Relaxed structures: Cs2HfCl6

In Cs2HfCl6, one Cl atom in 24 was replaced by S, Se or Te. All runs used one cell of 36 atoms, in which the atoms and the lattice relaxed.

Cs2HfCl6 (Fm-3m), relaxed in PBE (VASP):
{"group": "Fm-3m", "cell": {"a": 10.725}, "sites": [["Cl", "24e", 0, 0, 0.2298], ["Cs", "8c", 0.25, 0.25, 0.25], ["Hf", "4a", 0, 0, 0]]}

S substituting for Cl in Cs2HfCl6 (Fm-3m), 1 in 24, spin-polarized, relaxed in PBE (VASP):
{"group": "P4mm", "cell": {"a": 10.738, "c": 10.722}, "sites": [["Cl", "1a", 0, 0, 0.2289], ["Cl", "1a", 0, 0, 0.7692], ["Cl", "1b", 0.5, 0.5, 0.7682], ["Cl", "2c", 0, 0.5, 0.27], ["Cl", "2c", 0, 0.5, 0.7296], ["Cl", "4e", 0, 0.2295, 0.9992], ["Cl", "4e", 0, 0.2704, 0.5001], ["Cl", "4f", 0.2294, 0.5, 0.4996], ["Cl", "4f", 0.2699, 0.5, 0.0022], ["Cs", "4d", 0.2482, 0.2482, 0.2505], ["Cs", "4d", 0.2509, 0.2509, 0.7493], ["Hf", "1a", 0, 0, 0.9987], ["Hf", "1b", 0.5, 0.5, 0.0004], ["Hf", "2c", 0, 0.5, 0.4997], ["S", "1b", 0.5, 0.5, 0.2326]]}

Se substituting for Cl in Cs2HfCl6 (Fm-3m), 1 in 24, spin-polarized, relaxed in PBE (VASP):
{"group": "P4mm", "cell": {"a": 10.773, "c": 10.718}, "sites": [["Cl", "1a", 0, 0, 0.228], ["Cl", "1a", 0, 0, 0.7681], ["Cl", "1b", 0.5, 0.5, 0.7675], ["Cl", "2c", 0, 0.5, 0.2701], ["Cl", "2c", 0, 0.5, 0.7299], ["Cl", "4e", 0, 0.2287, 0.9984], ["Cl", "4e", 0, 0.271, 0.5], ["Cl", "4f", 0.2285, 0.5, 0.5001], ["Cl", "4f", 0.2709, 0.5, 0.0011], ["Cs", "4d", 0.2461, 0.2461, 0.2499], ["Cs", "4d", 0.2511, 0.2511, 0.7489], ["Hf", "1a", 0, 0, 0.9973], ["Hf", "1b", 0.5, 0.5, 0.9993], ["Hf", "2c", 0, 0.5, 0.4999], ["Se", "1b", 0.5, 0.5, 0.2464]]}

Te substituting for Cl in Cs2HfCl6 (Fm-3m), 1 in 24, spin-polarized, relaxed in PBE (VASP):
{"group": "P4mm", "cell": {"a": 10.844, "c": 10.722}, "sites": [["Cl", "1a", 0, 0, 0.2265], ["Cl", "1a", 0, 0, 0.7667], ["Cl", "1b", 0.5, 0.5, 0.7636], ["Cl", "2c", 0, 0.5, 0.2715], ["Cl", "2c", 0, 0.5, 0.7312], ["Cl", "4e", 0, 0.2272, 0.9973], ["Cl", "4e", 0, 0.2722, 0.5006], ["Cl", "4f", 0.2267, 0.5, 0.5029], ["Cl", "4f", 0.2726, 0.5, 0.9969], ["Cs", "4d", 0.2422, 0.2422, 0.2492], ["Cs", "4d", 0.2516, 0.2516, 0.7483], ["Hf", "1a", 0, 0, 0.9951], ["Hf", "1b", 0.5, 0.5, 0.9945], ["Hf", "2c", 0, 0.5, 0.5015], ["Te", "1b", 0.5, 0.5, 0.2646]]}
